Crystal record: AuCoSnF7 (Cmcm)

The starting structure is that of TlCdZrF7 (Cmcm), with Cd replaced by Co, Zr replaced by Sn, and Tl replaced by Au.

Method
VASP relaxed the atoms and the lattice in PBE+U, with PBE PAW potentials (F, Co, Sn_d, Au), a 520 eV cutoff, Gaussian smearing of 0.05 eV, U = 3.32 eV on Co d and 4×4×3 k-points along the computed cell's own vectors. r2SCAN was run once at that geometry, with no U, from the same starting spins. The spins are collinear and spin–orbit coupling is left out, so no moment has an orbital part. An atom's moment is the part within a sphere round it, so the atoms' moments needn't add up to the cell's. In a test, such moments on V to Ni lay typically 0.2 to 0.4 μB from measured ordered moments. In a test, a search of spin orders like the one below ended with antiparallel spins for three in four known antiferromagnets, and with parallel ones for seven in eight ferromagnets.

Computing times, on virtual CPUs of a shared Intel Xeon server
Method | k-points | Work | Runs | Total CPU time
PBE+U (VASP) | 4×4×3 | 1 cell of 20 atoms, relaxed | 6 | 3.2 h
r2SCAN (VASP) | 4×4×3 | 1 cell of 20 atoms, fixed geometry | 1 | 2.1 h
A total includes any relaxation, mostly from another method's geometry, and further runs for band edges, spin states, other properties or references, whose cells and meshes can differ.

A machine-learned potential finds that the relaxed structure, once disturbed, distorts and gains about 36 meV per atom or more. The PBE+U formation energy is against the pure elements, each relaxed by the same method but with no U on Co. It includes the fitted corrections of Wang et al. (2021) that the Materials Project uses: −0.462 eV for each F and −1.638 eV for each Co. In a test on known compounds, such values lay typically 0.05 eV per atom from measured enthalpies, and over 0.18 in one case of ten. It doesn't show whether the crystal is stable against other compounds.

Results
Property | Method and value
Net spin moment of the 20-atom cell | PBE+U gives 0.00 μB, r2SCAN gives 0.00 μB
Formation energy | PBE+U gives −2.116 eV/atom
Volume | PBE+U gives 14.01 Å³ per atom

In PBE+U the state given has antiparallel spins that cancel, and a gap at the computed k-points. Its spins started with sizes of 4 μB on Co. The crystal was first relaxed from a start with parallel spins, and one other pattern of signs was then tried at that geometry. That lay 2 meV per atom of Co below the first state, so it was relaxed in its turn and is the one given. The first had parallel spins, with a net moment of 6.00 μB for this cell. So small a difference leaves the true order open. The relaxation kept the symmetry of the atoms and their starting spins. Any distortions of under 0.02 Å were then averaged out.

Structure
The crystal is orthorhombic (Cmcm). Its 20-atom cell in extended XYZ format, in Å:
20
Lattice="3.3007 -5.2376 0 3.3007 5.2376 0 0 0 8.103" pbc="T T T"
F 3.301 -3.122 4.011
F 4.559 -1.477 6.077
F 2.043 -1.477 6.077
F 2.043 1.477 2.026
F 3.301 -3.122 0.041
F 3.301 3.122 4.092
F 4.524 -1.488 2.026
F 2.077 -1.488 2.026
F 4.559 1.477 2.026
F 4.524 1.488 6.077
F 3.301 3.122 8.062
F 2.077 1.488 6.077
F 3.301 5.228 6.077
F 3.301 -5.228 2.026
Co 3.301 -3.212 6.077
Co 3.301 3.212 2.026
Sn 3.301 3.205 6.077
Sn 3.301 -3.205 2.026
Au 3.301 0 4.052
Au 3.301 0 0

Spin moments in μB, in the same order of atoms:
PBE+U: 0.01 0.03 0.03 −0.03 0.01 −0.01 −0.02 −0.02 −0.03 0.02 −0.01 0.02 0.02 −0.02 2.79 −2.79 −0.01 0.01 0.00 0.00
r2SCAN: 0.01 0.03 0.03 −0.03 0.01 −0.01 −0.03 −0.03 −0.03 0.03 −0.01 0.03 0.03 −0.03 2.76 −2.76 −0.01 0.01 0.00 0.00